Relaxed structures: CoPtNi2

In CoPtNi2, every Co atom was replaced by Mn or Fe. Each began in the structure of CoPtNi2, and the atoms and the lattice relaxed within its symmetry.

CoPtNi2 (C2/m), spin-polarized, relaxed in LAK (VASP):
{"group": "C2/m", "cell": {"a": 8.564, "b": 2.658, "c": 4.545, "beta": 100.39}, "sites": [["Co", "2b", 0, 0.5, 0], ["Ni", "4i", 0.2486, 0, 0.2405], ["Pt", "2c", 0, 0, 0.5]]}

MnPtNi2 (C2/m), spin-polarized, relaxed in LAK (VASP):
{"group": "C2/m", "cell": {"a": 8.835, "b": 2.75, "c": 4.539, "beta": 101.67}, "sites": [["Mn", "2b", 0, 0.5, 0], ["Ni", "4i", 0.249, 0, 0.2574], ["Pt", "2c", 0, 0, 0.5]]}

FePtNi2 (C2/m), spin-polarized, relaxed in LAK (VASP):
{"group": "C2/m", "cell": {"a": 8.689, "b": 2.738, "c": 4.488, "beta": 103.07}, "sites": [["Fe", "2b", 0, 0.5, 0], ["Ni", "4i", 0.2433, 0, 0.2405], ["Pt", "2c", 0, 0, 0.5]]}
